Relaxed structures: LiInSi2O6

Films of LiInSi2O6 with (001) faces were cut to different thicknesses. Each has the bulk's composition, and bare surfaces. The in-plane lattice was held at the bulk's, and all atoms relaxed.

LiInSi2O6 (C2/c), relaxed in r2SCAN:
{"group": "C2/c", "cell": {"a": 9.811, "b": 9.103, "c": 5.392, "beta": 110.57}, "sites": [["In", "4e", 0, 0.1082, 0.25], ["Li", "4e", 0, 0.2422, 0.75], ["O", "8f", 0.1229, 0.083, 0.6642], ["O", "8f", 0.1268, 0.2569, 0.1305], ["O", "8f", 0.1465, 0.4804, 0.4554], ["Si", "8f", 0.1979, 0.4151, 0.2192]]}

LiInSi2O6 (C2/c), relaxed in r2SCAN+D3(BJ):
{"group": "C2/c", "cell": {"a": 9.761, "b": 9.064, "c": 5.375, "beta": 110.41}, "sites": [["In", "4e", 0, 0.1078, 0.25], ["Li", "4e", 0, 0.2427, 0.75], ["O", "8f", 0.1231, 0.0831, 0.6644], ["O", "8f", 0.1269, 0.2563, 0.1286], ["O", "8f", 0.1453, 0.4785, 0.4576], ["Si", "8f", 0.1973, 0.415, 0.2196]]}

LiInSi2O6 (C2/c), relaxed in HSE06:
{"group": "C2/c", "cell": {"a": 9.845, "b": 9.125, "c": 5.397, "beta": 110.91}, "sites": [["In", "4e", 0, 0.1095, 0.25], ["Li", "4e", 0, 0.2398, 0.75], ["O", "8f", 0.1226, 0.0827, 0.6633], ["O", "8f", 0.1259, 0.258, 0.1309], ["O", "8f", 0.1479, 0.4822, 0.4526], ["Si", "8f", 0.1984, 0.4153, 0.218]]}

The (001) surface of LiInSi2O6 (C2/c), 5.1 Å film, relaxed in r2SCAN:
20
Lattice="6.6921 -0.002 0 -0.4989 6.6735 0 0 0 17.6281" pbc="T T F"
O 1.118 4.106 6.221
Li 0.654 2.37 6.39
O 0.035 6.633 6.428
O 2.745 6.313 6.594
Si 1.288 5.551 6.815
In 4.713 6.57 6.86
O 5.526 1.989 7.276
O 5.157 4.691 8.103
Si 5.043 3.015 8.402
O 1.09 5.431 8.504
O 3.714 2.53 9.124
Si -0.24 4.946 9.226
O 6.339 3.269 9.525
O 5.97 5.971 10.352
In 0.09 1.391 10.768
Si 3.516 2.411 10.813
O 2.058 1.648 11.034
O 4.769 1.328 11.2
Li 4.15 5.591 11.238
O 3.686 3.855 11.407

The (001) surface of LiInSi2O6 (C2/c), 5.1 Å film, relaxed in PBEsol:
20
Lattice="6.695 0.0013 0 -0.4958 6.6766 0 0 0 17.6281" pbc="T T F"
O 1.101 4.105 6.207
Li 0.629 2.372 6.381
O 0.021 6.653 6.412
O 2.737 6.33 6.56
Si 1.276 5.556 6.8
In 4.703 6.576 6.852
O 5.52 1.995 7.255
O 5.149 4.701 8.109
Si 5.045 3.013 8.405
O 1.099 5.453 8.5
O 3.71 2.515 9.128
Si -0.235 4.955 9.224
O 6.356 3.268 9.519
O 5.985 5.974 10.373
In 0.107 1.391 10.776
Si 3.533 2.412 10.828
O 2.073 1.638 11.068
O 4.788 1.315 11.216
Li 4.18 5.596 11.247
O 3.709 3.863 11.421

The (001) surface of LiInSi2O6 (C2/c), 5.1 Å film, relaxed in r2SCAN+D3(BJ):
20
Lattice="6.6606 0.0005 0 -0.4941 6.6422 0 0 0 17.6281" pbc="T T F"
O 1.123 4.065 6.241
Li 0.675 2.324 6.408
O 0.049 6.6 6.422
O 2.74 6.283 6.585
Si 1.292 5.516 6.819
In 4.701 6.537 6.854
O 5.503 1.978 7.274
O 5.133 4.675 8.104
Si 5.017 3.001 8.398
O 1.096 5.412 8.509
O 3.688 2.514 9.119
Si -0.233 4.925 9.23
O 6.312 3.252 9.524
O 5.941 5.948 10.354
In 0.083 1.389 10.774
Si 3.492 2.41 10.809
O 2.044 1.643 11.043
O 4.735 1.326 11.206
Li 4.109 5.602 11.22
O 3.661 3.861 11.387

The (001) surface of LiInSi2O6 (C2/c), 5.1 Å film, relaxed in HSE06:
20
Lattice="6.7122 -0.0055 0 -0.5039 6.6932 0 0 0 17.6281" pbc="T T F"
O 1.103 4.142 6.175
Li 0.594 2.44 6.366
O -0.005 6.643 6.415
O 2.735 6.331 6.579
Si 1.266 5.578 6.787
In 4.7 6.594 6.844
O 5.521 1.991 7.285
O 5.163 4.697 8.108
Si 5.058 3.023 8.416
O 1.075 5.44 8.473
O 3.739 2.542 9.155
Si -0.244 4.959 9.213
O 6.363 3.28 9.52
O 6.005 5.985 10.343
In 0.114 1.388 10.784
Si 3.547 2.404 10.841
O 2.079 1.651 11.049
O 4.819 1.339 11.213
Li 4.22 5.542 11.262
O 3.711 3.84 11.453

The (001) surface of LiInSi2O6 (C2/c), 7.6 Å film, relaxed in r2SCAN:
30
Lattice="6.6921 -0.002 0 -0.4989 6.6735 0 0 0 20.158" pbc="T T F"
O 1.555 4.237 6.508
Li 1.314 2.455 6.605
O 0.883 0.077 6.795
O 5.027 4.381 7.137
Si 1.614 5.674 7.139
O 3.003 6.555 7.131
In 5.047 6.455 7.199
O 5.736 1.879 7.992
Si 4.986 3.296 8.241
O 3.501 2.981 8.904
O 1.397 5.374 8.867
O 5.551 6.234 9.382
O 6.009 3.741 9.637
Si 0.07 5.235 9.77
In 6.193 1.551 10.079
Li 2.978 5.298 10.079
Si 3.131 2.393 10.388
O 1.699 1.532 10.521
O 4.219 1.26 10.776
O 3.171 3.727 11.291
O 0.629 5.648 11.253
Si 1.331 0.479 11.917
O 6.555 1.119 12.166
O 2.41 0.6 13.021
In 4.477 0.774 12.958
Si 3.454 3.966 13.019
O 4.23 5.416 13.027
O 4.619 2.819 13.363
Li 0.266 3.427 13.553
O 2.025 3.8 13.65

The (001) surface of LiInSi2O6 (C2/c), 7.6 Å film, relaxed in PBEsol:
30
Lattice="6.695 0.0013 0 -0.4958 6.6766 0 0 0 20.158" pbc="T T F"
O 1.54 4.221 6.52
Li 1.266 2.441 6.639
O 0.885 0.09 6.787
O 5.036 4.374 7.107
Si 1.62 5.672 7.133
O 3.013 6.563 7.107
In 5.057 6.448 7.193
O 5.771 1.88 7.984
Si 5.003 3.3 8.234
O 3.508 2.975 8.89
O 1.421 5.399 8.878
O 5.537 6.234 9.38
O 6.022 3.745 9.636
Si 0.078 5.246 9.77
In 6.193 1.55 10.079
Li 3.01 5.332 10.079
Si 3.142 2.402 10.388
O 1.7 1.541 10.522
O 4.217 1.243 10.778
O 3.194 3.752 11.28
O 0.622 5.654 11.268
Si 1.331 0.492 11.924
O 6.553 1.155 12.174
In 4.466 0.78 12.965
Si 3.452 3.972 13.025
O 2.4 0.605 13.051
O 4.237 5.427 13.051
O 4.635 2.826 13.371
Li 0.256 3.379 13.519
O 2.011 3.784 13.637

The (001) surface of LiInSi2O6 (C2/c), 7.6 Å film, relaxed in r2SCAN+D3(BJ):
30
Lattice="6.6606 0.0005 0 -0.4941 6.6422 0 0 0 20.158" pbc="T T F"
O 1.56 4.188 6.569
Li 1.311 2.4 6.681
O 0.903 0.073 6.818
O 5.017 4.351 7.119
Si 1.625 5.633 7.181
In 5.045 6.42 7.204
O 3.007 6.52 7.174
O 5.746 1.867 7.982
Si 4.972 3.27 8.225
O 3.486 2.932 8.87
O 1.405 5.359 8.911
O 5.51 6.192 9.393
O 5.977 3.716 9.639
Si 0.068 5.204 9.795
In 6.161 1.542 10.079
Li 3.041 5.356 10.079
Si 3.11 2.379 10.363
O 1.682 1.52 10.519
O 4.186 1.237 10.765
O 3.166 3.724 11.247
O 0.592 5.62 11.288
Si 1.312 0.484 11.933
O 6.516 1.152 12.176
O 2.387 0.609 13.039
In 4.448 0.791 12.954
Si 3.423 3.964 12.977
O 4.205 5.408 12.984
O 4.593 2.831 13.34
Li 0.222 3.411 13.477
O 1.987 3.792 13.589

The (001) surface of LiInSi2O6 (C2/c), 7.6 Å film, relaxed in HSE06:
30
Lattice="6.7122 -0.0055 0 -0.5039 6.6932 0 0 0 20.158" pbc="T T F"
O 1.534 4.301 6.381
Li 1.331 2.546 6.454
O 0.833 0.088 6.735
Si 1.585 5.723 7.044
O 2.977 6.597 7.02
O 5.004 4.41 7.176
In 5.018 6.484 7.178
O 5.67 1.887 8.027
Si 4.978 3.327 8.281
O 1.383 5.377 8.766
O 3.502 3.071 8.994
O 5.595 6.276 9.349
O 6.042 3.765 9.628
Si 0.079 5.265 9.703
In 6.211 1.552 10.079
Li 2.837 5.154 10.079
O 1.719 1.554 10.53
Si 3.153 2.412 10.455
O 4.256 1.294 10.809
O 0.711 5.662 11.164
O 3.168 3.72 11.392
Si 1.36 0.459 11.877
O 6.585 1.037 12.131
O 2.438 0.566 12.982
In 4.506 0.734 12.979
Si 3.498 3.947 13.113
O 4.266 5.401 13.138
O 4.646 2.773 13.423
Li 0.349 3.458 13.704
O 2.084 3.791 13.777

The (001) surface of LiInSi2O6 (C2/c), 10.1 Å film, relaxed in r2SCAN:
40
Lattice="6.6921 -0.002 0 -0.4989 6.6735 0 0 0 22.6878" pbc="T T F"
O 1.616 4.332 6.723
O 1.032 0.215 6.885
Li 1.33 2.54 6.928
O 5.237 4.518 6.969
In 5.187 6.562 7.215
Si 1.671 5.769 7.333
O 3.115 6.576 7.505
O 5.809 1.99 7.87
Si 5.11 3.443 8.091
O 3.615 3.267 8.709
O 1.372 5.586 9.067
O 5.524 6.34 9.435
Li 3.074 6.504 9.434
O 6.018 3.83 9.527
O 1.643 2.007 9.93
Si 0.008 5.296 9.865
In 6.34 1.674 10.021
Si 3.069 2.66 10.105
O 4.166 1.488 10.562
O 3.135 3.861 11.227
O 0.279 5.39 11.461
O 6.439 1.088 12.126
Si 0.345 6.592 12.583
In 4.265 0.902 12.667
O 2.27 0.571 12.758
Si 3.407 3.955 12.823
O 4.089 5.419 13.161
Li 0.34 2.747 13.254
O 4.582 2.909 13.253
O 2.042 3.665 13.621
O -0.201 5.985 13.979
Si 4.997 5.807 14.597
O 4.797 0.586 14.817
O 0.299 2.675 15.183
Si 1.743 3.483 15.355
In 4.919 2.687 15.473
O 4.869 4.732 15.719
Li 2.583 0.038 15.759
O 2.881 2.362 15.803
O 1.798 4.92 15.965

The (001) surface of LiInSi2O6 (C2/c), 10.1 Å film, relaxed in PBEsol:
40
Lattice="6.695 0.0013 0 -0.4958 6.6766 0 0 0 22.6878" pbc="T T F"
O 1.613 4.314 6.688
O 1.022 0.218 6.851
Li 1.29 2.527 6.91
O 5.245 4.509 6.947
In 5.188 6.553 7.208
Si 1.667 5.759 7.296
O 3.113 6.588 7.469
O 5.824 1.986 7.867
Si 5.113 3.444 8.091
O 3.609 3.274 8.706
O 1.384 5.585 9.041
O 5.52 6.343 9.427
Li 3.035 6.562 9.399
O 6.026 3.829 9.532
O 1.655 1.96 9.912
Si 0.018 5.303 9.852
In 6.347 1.671 10.018
Si 3.068 2.656 10.109
O 4.176 1.481 10.561
O 3.11 3.858 11.236
O 0.31 5.4 11.451
O 6.435 1.101 12.127
Si 0.353 6.602 12.579
In 4.264 0.911 12.67
O 2.261 0.621 12.776
Si 3.402 3.955 12.836
O 4.089 5.43 13.155
Li 0.385 2.696 13.288
O 4.596 2.916 13.261
O 2.036 3.673 13.647
O -0.188 5.984 13.982
Si 5.002 5.815 14.597
O 4.787 0.596 14.821
O 0.308 2.67 15.219
Si 1.753 3.498 15.392
In 4.927 2.706 15.48
O 4.87 4.75 15.741
Li 2.626 0.054 15.778
O 2.894 2.363 15.837
O 1.808 4.944 16

The (001) surface of LiInSi2O6 (C2/c), 10.1 Å film, relaxed in r2SCAN+D3(BJ):
40
Lattice="6.6606 0.0005 0 -0.4941 6.6422 0 0 0 22.6878" pbc="T T F"
O 1.606 4.292 6.778
O 1.047 0.217 6.919
Li 1.338 2.493 6.995
O 5.217 4.493 6.952
In 5.177 6.53 7.222
Si 1.676 5.732 7.377
O 3.118 6.536 7.545
O 5.8 1.977 7.865
Si 5.092 3.423 8.078
O 3.597 3.239 8.688
O 1.376 5.562 9.111
O 5.982 3.807 9.525
O 5.488 6.303 9.453
Li 3.118 6.426 9.474
O 1.627 2.019 9.94
Si 0.004 5.26 9.89
In 6.305 1.666 10.025
Si 3.058 2.656 10.095
O 4.146 1.482 10.562
O 3.148 3.875 11.198
O 0.253 5.335 11.489
O 6.41 1.086 12.126
Si 0.343 6.554 12.593
O 2.269 0.548 12.747
In 4.252 0.901 12.663
Si 3.398 3.949 12.798
Li 0.283 2.784 13.213
O 4.574 2.907 13.235
O 4.08 5.403 13.163
O 2.025 3.648 13.577
O -0.195 5.97 14
Si 4.97 5.787 14.61
O 4.756 0.591 14.823
O 0.284 2.674 15.143
Si 1.725 3.478 15.311
In 4.885 2.68 15.465
Li 2.557 0.075 15.693
O 4.845 4.717 15.736
O 2.849 2.35 15.769
O 1.795 4.918 15.91
